Relaxed structures: Ba2BiTaO6

One point defect at a time was put into Ba2BiTaO6: Ba vacancy; Ta vacancy. The perfect cell has 40 atoms. Its lattice was held, and the atoms relaxed.

A neutral Ba vacancy in Ba2BiTaO6 (R-3), 40-atom cell, relaxed in PBE (VASP):
39
Lattice="6.1541 3.5531 4.955 -6.1541 3.5531 4.955 0 -7.1061 4.955" pbc="T T T"
Ta -0.007 -3.53 2.476
Ta -3.047 1.774 2.476
O -1.338 -2.468 3.611
O 2.795 0.089 3.621
O -1.459 2.399 3.589
Ba 0.001 0.002 3.704
O -2.796 -3.781 6.23
Ba 0.048 -3.549 6.193
O 1.353 -0.98 6.217
O -1.513 -0.706 6.222
O 0.165 1.623 6.18
Ba -3.095 1.735 6.189
Ba 3.056 1.811 6.18
O -1.88 4.289 6.25
O 1.466 -6.023 6.287
O 3.036 -3.726 6.289
O -4.739 -0.783 6.297
O 4.656 -0.532 6.258
O -5.952 1.725 6.271
O 4.47 4.279 6.272
O 1.692 4.472 6.33
Ta 0.003 0.001 7.425
Ta -3.089 5.306 7.431
O 1.565 0.691 8.436
O -1.358 1.024 8.431
O -0.186 -1.685 8.453
O 1.694 -4.345 8.633
O -4.623 0.727 8.625
O -4.231 -4.386 8.682
Ba -3.066 -1.755 8.71
Ba 3.064 -1.783 8.697
O 5.932 -1.477 8.683
Ba 0.024 3.543 8.706
O 2.955 3.649 8.653
O -1.676 5.87 8.672
Bi 0.008 -3.521 9.921
Bi -3.05 1.761 9.923
Bi 3.057 1.761 9.921
Bi 0.003 0.003 14.818

A neutral Ta vacancy in Ba2BiTaO6 (R-3), 40-atom cell, spin-polarized, relaxed in PBE (VASP):
{"group": "R-3", "cell": {"a": 12.308, "c": 14.865}, "sites": [["Ba", "6c", 0, 0, 0.2613], ["Ba", "18f", 0.0142, 0.5067, 0.2474], ["Bi", "3a", 0, 0, 0], ["Bi", "9e", 0, 0.5, 0], ["O", "18f", 0.006, 0.7721, 0.7598], ["O", "18f", 0.017, 0.2764, 0.7486], ["O", "18f", 0.064, 0.1831, 0.9095], ["O", "18f", 0.0814, 0.9039, 0.4132], ["Ta", "9d", 0, 0.5, 0.5]]}
